W3Ta (Pmm2)

This crystal was modelled from W3Mo (Pmm2; itself made from W by substitution) by replacing Mo by Ta.

How was it computed?
We optimised the atoms and lattice with plane-wave r2SCAN, keeping the symmetry. For comparison we relaxed it with the hybrid HSE06.

Computing times, on virtual CPUs of a shared AMD EPYC server
Method | k-points | One run
r2SCAN | 8×8×8 | 2.4 min on 1 CPU
r2SCAN+rVV10+SOC | 8×8×8 | 2.8 min on 2 CPUs
HSE06 | 7×7×7 | 58 s on 8 CPUs
One run is the wall time to compute the 8-atom cell from scratch, at fixed geometry with those k-points, plus any analysis of its bands, orbitals and charges, which differs between methods.

The resistivity is only the part that phonons cause in a perfect, ordered crystal, by the Boltzmann equation with harmonic phonons and no thermal expansion. In tests, half of 74 compounds measured 1.1 to 2 times r2SCAN's value, or 1.2 to 2.1 times PBEsol's, in part from their defects. A quarter measured more, carbides often several times as much, and a few about a third less than was computed. Spin-orbit coupling is left out, and can matter with Ta or W: in tests with Ta, W, Re, Ir and Pt, leaving it out put the resistivity 4 to 36% low. The mean over directions is the inverse of the mean conductivity, and is near a polycrystal's value. HSE06 tends to make a metal's bands too wide and its moments too large, so a GGA is often nearer to measurement.

Where are the atoms?
data_W3Ta
_symmetry_space_group_name_H-M 'Pmm2'
_symmetry_Int_Tables_number 25
_cell_length_a 5.101
_cell_length_b 5.104
_cell_length_c 5.111
_cell_angle_alpha 90
_cell_angle_beta 90
_cell_angle_gamma 90
loop_
_atom_site_label
_atom_site_fract_x
_atom_site_fract_y
_atom_site_fract_z
Ta1 0 0.5 0.7509
Ta2 0.5 0.5 0.4945
W1 0.5 0.2491 0.9963
W2 0.2494 0 0.5038
W3 0 0.5 0.2488
W4 0 0 0.0056

What is known of its stability?
At 0 K, r2SCAN finds no imaginary vibration in a supercell of 64 atoms. In r2SCAN it is unstable against its elements.

What does the calculation predict?
Property | Method and value
Formation energy (eV/atom) | r2SCAN gives 0.093, HSE06 gives 0.110
Volume per atom (Å³) | r2SCAN gives 16.63, HSE06 gives 16.56
Resistivity from phonons at 300 K (mean over directions), in μΩ cm | r2SCAN gives 42.6

It has no band gap in r2SCAN, and the states at the Fermi level are mainly W d and Ta d. It has none in HSE06 either. The machine-learned potential SevenNet-0 disagrees on the formation energy, giving −0.176 eV/atom.